Relaxed structures: Mg3Al2P4

Hydrostatic pressure was applied to Mg3Al2P4. The atoms and the lattice relaxed at each pressure.

Mg3Al2P4 (C2/c), relaxed in HSE06 (VASP):
{"group": "C2/c", "cell": {"a": 12.335, "b": 8.486, "c": 6.831, "beta": 90.92}, "sites": [["Al", "8f", 0.194, 0.1237, 0.5951], ["Mg", "4e", 0, 0.0992, 0.25], ["Mg", "8f", 0.1346, 0.3802, 0.0637], ["P", "8f", 0.1136, 0.3417, 0.4332], ["P", "8f", 0.1366, 0.1021, 0.9217]]}

Mg3Al2P4 (C2/c), relaxed in r2SCAN+D3(BJ) (VASP):
{"group": "C2/c", "cell": {"a": 12.082, "b": 8.543, "c": 6.741, "beta": 90.56}, "sites": [["Al", "8f", 0.1949, 0.1233, 0.5959], ["Mg", "4e", 0, 0.0972, 0.25], ["Mg", "8f", 0.1291, 0.3803, 0.0624], ["P", "8f", 0.1107, 0.3399, 0.4387], ["P", "8f", 0.1383, 0.102, 0.9258]]}

Mg3Al2P4 (C2/c), at 1.5 GPa, relaxed in HSE06 (VASP):
{"group": "C2/c", "cell": {"a": 12.09, "b": 8.516, "c": 6.746, "beta": 90.7}, "sites": [["Al", "8f", 0.1949, 0.1231, 0.5963], ["Mg", "4e", 0, 0.0971, 0.25], ["Mg", "8f", 0.1295, 0.3805, 0.0631], ["P", "8f", 0.1107, 0.34, 0.4384], ["P", "8f", 0.1378, 0.1025, 0.9254]]}

Mg3Al2P4 (C2/c), at 1.5 GPa, relaxed in PBEsol (GPAW):
{"group": "C2/c", "cell": {"a": 11.933, "b": 8.618, "c": 6.685, "beta": 90.58}, "sites": [["Al", "8f", 0.1958, 0.123, 0.5966], ["Mg", "4e", 0, 0.0962, 0.25], ["Mg", "8f", 0.1273, 0.381, 0.0611], ["P", "8f", 0.1073, 0.3384, 0.4431], ["P", "8f", 0.1387, 0.1028, 0.9295]]}

Mg3Al2P4 (C2/c), at 1.5 GPa, relaxed in r2SCAN (VASP):
{"group": "C2/c", "cell": {"a": 12.06, "b": 8.546, "c": 6.732, "beta": 90.54}, "sites": [["Al", "8f", 0.195, 0.1232, 0.596], ["Mg", "4e", 0, 0.0969, 0.25], ["Mg", "8f", 0.1286, 0.3803, 0.0625], ["P", "8f", 0.1104, 0.3398, 0.4392], ["P", "8f", 0.1385, 0.1021, 0.9262]]}

Mg3Al2P4 (C2/c), at 3 GPa, relaxed in HSE06 (VASP):
{"group": "C2/c", "cell": {"a": 11.925, "b": 8.535, "c": 6.667, "beta": 90.59}, "sites": [["Al", "8f", 0.1953, 0.1229, 0.5968], ["Mg", "4e", 0, 0.0967, 0.25], ["Mg", "8f", 0.1275, 0.3807, 0.0621], ["P", "8f", 0.1089, 0.3392, 0.4421], ["P", "8f", 0.1385, 0.1028, 0.9282]]}

Mg3Al2P4 (C2/c), at 3 GPa, relaxed in PBEsol (GPAW):
{"group": "C2/c", "cell": {"a": 11.795, "b": 8.634, "c": 6.599, "beta": 90.58}, "sites": [["Al", "8f", 0.1961, 0.123, 0.5965], ["Mg", "4e", 0, 0.0964, 0.25], ["Mg", "8f", 0.1265, 0.3811, 0.0593], ["P", "8f", 0.1059, 0.3381, 0.4463], ["P", "8f", 0.1392, 0.1031, 0.9319]]}

Mg3Al2P4 (C2/c), at 3 GPa, relaxed in r2SCAN (VASP):
{"group": "C2/c", "cell": {"a": 11.903, "b": 8.56, "c": 6.657, "beta": 90.45}, "sites": [["Al", "8f", 0.1954, 0.1231, 0.5965], ["Mg", "4e", 0, 0.0967, 0.25], ["Mg", "8f", 0.1268, 0.3805, 0.0614], ["P", "8f", 0.1088, 0.3391, 0.4426], ["P", "8f", 0.1391, 0.1023, 0.9288]]}

Mg3Al2P4 (C2/c), at 6 GPa, relaxed in HSE06 (VASP):
{"group": "C2/c", "cell": {"a": 11.674, "b": 8.569, "c": 6.515, "beta": 90.55}, "sites": [["Al", "8f", 0.1961, 0.1228, 0.5967], ["Mg", "4e", 0, 0.097, 0.25], ["Mg", "8f", 0.1256, 0.3809, 0.0591], ["P", "8f", 0.1063, 0.3386, 0.4485], ["P", "8f", 0.1394, 0.1031, 0.9328]]}

Mg3Al2P4 (C2/c), at 6 GPa, relaxed in PBEsol (GPAW):
{"group": "C2/c", "cell": {"a": 11.572, "b": 8.694, "c": 6.406, "beta": 90.87}, "sites": [["Al", "8f", 0.197, 0.1231, 0.5954], ["Mg", "4e", 0, 0.0972, 0.25], ["Mg", "8f", 0.1253, 0.381, 0.0528], ["P", "8f", 0.1038, 0.338, 0.4532], ["P", "8f", 0.1403, 0.1034, 0.9369]]}

Mg3Al2P4 (C2/c), at 6 GPa, relaxed in r2SCAN (VASP):
{"group": "C2/c", "cell": {"a": 11.668, "b": 8.581, "c": 6.514, "beta": 90.43}, "sites": [["Al", "8f", 0.1961, 0.1231, 0.5966], ["Mg", "4e", 0, 0.0971, 0.25], ["Mg", "8f", 0.1253, 0.3807, 0.0585], ["P", "8f", 0.1064, 0.3386, 0.4483], ["P", "8f", 0.14, 0.1026, 0.933]]}

Mg3Al2P4 (C2/c), at 6 GPa, relaxed in r2SCAN+D3(BJ) (VASP):
{"group": "C2/c", "cell": {"a": 11.569, "b": 8.594, "c": 6.439, "beta": 90.5}, "sites": [["Al", "8f", 0.1965, 0.1232, 0.5965], ["Mg", "4e", 0, 0.0973, 0.25], ["Mg", "8f", 0.1247, 0.3807, 0.0566], ["P", "8f", 0.1054, 0.3384, 0.4513], ["P", "8f", 0.1405, 0.1027, 0.9351]]}
